Relaxed structures: CsK2Cl3

In CsK2Cl3, every Cl atom was replaced by F or I. Each began in the structure of CsK2Cl3, and the atoms and the lattice relaxed within its symmetry.

CsK2Cl3 (P-3m1), relaxed in HSE06 (VASP):
{"group": "P-3m1", "cell": {"a": 4.641, "c": 11.435}, "sites": [["Cl", "1b", 0, 0, 0.5], ["Cl", "2d", "1/3", "2/3", 0.8096], ["Cs", "1a", 0, 0, 0], ["K", "2d", "1/3", "2/3", 0.3451]]}

CsK2Cl3 (P-3m1), relaxed in PBEsol (GPAW):
{"group": "P-3m1", "cell": {"a": 4.547, "c": 11.262}, "sites": [["Cl", "1b", 0, 0, 0.5], ["Cl", "2d", "1/3", "2/3", 0.8091], ["Cs", "1a", 0, 0, 0], ["K", "2d", "1/3", "2/3", 0.3453]]}

CsK2Cl3 (P-3m1), relaxed in AM05 (VASP):
{"group": "P-3m1", "cell": {"a": 4.639, "c": 11.449}, "sites": [["Cl", "1b", 0, 0, 0.5], ["Cl", "2d", "1/3", "2/3", 0.8108], ["Cs", "1a", 0, 0, 0], ["K", "2d", "1/3", "2/3", 0.3445]]}

CsK2Cl3 (P-3m1), relaxed in vdW-DF-cx (SIESTA):
{"group": "P-3m1", "cell": {"a": 4.596, "c": 11.317}, "sites": [["Cl", "1b", 0, 0, 0.5], ["Cl", "2d", "1/3", "2/3", 0.8103], ["Cs", "1a", 0, 0, 0], ["K", "2d", "1/3", "2/3", 0.3445]]}

CsK2F3 (P-3m1), relaxed in PBEsol (GPAW):
{"group": "P-3m1", "cell": {"a": 3.893, "c": 9.631}, "sites": [["Cs", "1a", 0, 0, 0], ["F", "1b", 0, 0, 0.5], ["F", "2d", "1/3", "2/3", 0.8067], ["K", "2d", "1/3", "2/3", 0.3467]]}

CsK2F3 (P-3m1), relaxed in vdW-DF-cx (SIESTA):
{"group": "P-3m1", "cell": {"a": 3.927, "c": 9.668}, "sites": [["Cs", "1a", 0, 0, 0], ["F", "1b", 0, 0, 0.5], ["F", "2d", "1/3", "2/3", 0.8086], ["K", "2d", "1/3", "2/3", 0.3456]]}

CsK2I3 (P-3m1), relaxed in HSE06 (VASP):
{"group": "P-3m1", "cell": {"a": 5.198, "c": 12.81}, "sites": [["Cs", "1a", 0, 0, 0], ["I", "1b", 0, 0, 0.5], ["I", "2d", "1/3", "2/3", 0.8119], ["K", "2d", "1/3", "2/3", 0.3438]]}

CsK2I3 (P-3m1), relaxed in AM05 (VASP):
{"group": "P-3m1", "cell": {"a": 5.204, "c": 12.816}, "sites": [["Cs", "1a", 0, 0, 0], ["I", "1b", 0, 0, 0.5], ["I", "2d", "1/3", "2/3", 0.8129], ["K", "2d", "1/3", "2/3", 0.3433]]}

CsK2I3 (P-3m1), relaxed in vdW-DF-cx (SIESTA):
{"group": "P-3m1", "cell": {"a": 5.117, "c": 12.632}, "sites": [["Cs", "1a", 0, 0, 0], ["I", "1b", 0, 0, 0.5], ["I", "2d", "1/3", "2/3", 0.8118], ["K", "2d", "1/3", "2/3", 0.3437]]}
